Magnetic moments of K2Cr2Sb2O7 (C2/m)

The starting structure is that of Rb2Sb2Al2O7 (P-3m1), with Al replaced by Cr, and Rb replaced by K.

VASP relaxed the atoms and the lattice in PBE+U, with PBE PAW potentials (O, K_sv, Cr_pv, Sb), a 520 eV cutoff, Gaussian smearing of 0.05 eV, U = 3.7 eV on Cr d and 4×3×2 k-points along the computed cell's own vectors. r2SCAN was run once at that geometry, with no U, from the same starting spins. Its potential for Cr has the 3p shell in the core. The spins are collinear and spin–orbit coupling is left out, so no moment has an orbital part. An atom's moment is the part within a sphere round it, so the atoms' moments needn't add up to the cell's. In a test, such moments on V to Ni lay typically 0.2 to 0.4 μB from measured ordered moments. In a test, a search of spin orders like the one below ended with antiparallel spins for three in four known antiferromagnets, and with parallel ones for seven in eight ferromagnets.

Computing times, on virtual CPUs of a shared server
Method | k-points | Work | Runs | Total CPU time
PBE+U (VASP) | 4×3×2 | 1 cell of 26 atoms, relaxed | 17 | 8.9 h
r2SCAN (VASP) | 4×3×2 | 1 cell of 26 atoms, fixed geometry | 1 | 65 min
A total includes any relaxation, mostly from another method's geometry, and further runs for band edges, spin states, other properties or references, whose cells and meshes can differ.

A machine-learned potential finds that the relaxed structure, once disturbed, distorts and gains about 30 meV per atom or more. The PBE+U formation energy is against the pure elements, each relaxed by the same method but with no U on Cr. It includes the fitted corrections of Wang et al. (2021) that the Materials Project uses: −0.687 eV for each O and −1.999 eV for each Cr. In a test on known compounds, such values lay typically 0.05 eV per atom from measured enthalpies, and over 0.18 in one case of ten. It doesn't show whether the crystal is stable against other compounds.

Net spin moment of the 26-atom cell: PBE+U gives 0.00 μB, r2SCAN gives 0.00 μB
Formation energy: PBE+U gives −1.890 eV/atom
Volume: PBE+U gives 19.78 Å³ per atom

In PBE+U the state given has antiparallel spins that cancel, and a gap at the computed k-points. Its spins started with sizes of 4 μB on Cr. The cell was doubled to hold this order. The crystal was first relaxed from a start with parallel spins, and two other patterns of signs were then tried at that geometry. The lower lay 53 meV per atom of Cr below the first state, so it was relaxed in its turn and is the one given. The first had parallel spins, with a net moment of 12.00 μB for this cell. An order that wasn't tried may lie lower. The relaxation kept the symmetry of the atoms and their starting spins. Any distortions of under 0.02 Å were then averaged out. The crystal started in the space group P-3m1 and ended in C2/m. That change may belong to this one state at 0 K, and need not be seen in a sample.

The crystal is monoclinic (C2/m). Its 26-atom cell in POSCAR format:
K2Cr2Sb2O7
1.0
-6.2681 0 0
0 -0.0704 -8.2176
0 -9.9873 -0.0856
O K Cr Sb
14 4 4 4
Direct
0.7257 0.29 0.9321
0.2257 0.71 0.5679
0.2743 0.29 0.9321
0.5 0.3007 0.6837
0.7743 0.71 0.5679
0 0 0
0 0.6993 0.8163
0.2257 0.29 0.4321
0.7257 0.71 0.0679
0.7743 0.29 0.4321
0 0.3007 0.1837
0.2743 0.71 0.0679
0.5 0 0.5
0.5 0.6993 0.3163
0.5 0.5928 0.835
0 0.4072 0.665
0 0.5928 0.335
0.5 0.4072 0.165
0 0.2232 0.0052
0 0.7768 0.9948
0.5 0.2232 0.5052
0.5 0.7768 0.4948
0 0.84 0.6526
0.5 0.16 0.8474
0.5 0.84 0.1526
0 0.16 0.3474

Spin moments in μB, in the same order of atoms:
PBE+U: 0.00 0.00 0.00 0.01 0.00 0.00 0.01 0.00 0.00 0.00 −0.01 0.00 0.00 −0.01 0.00 0.00 0.00 0.00 2.81 −2.81 −2.81 2.81 0.01 0.01 −0.01 −0.01
r2SCAN: 0.02 0.02 0.02 0.00 0.02 0.00 0.00 −0.02 −0.02 −0.02 0.00 −0.02 0.00 0.00 0.00 0.00 0.00 0.00 2.68 −2.68 −2.68 2.68 0.02 0.02 −0.02 −0.02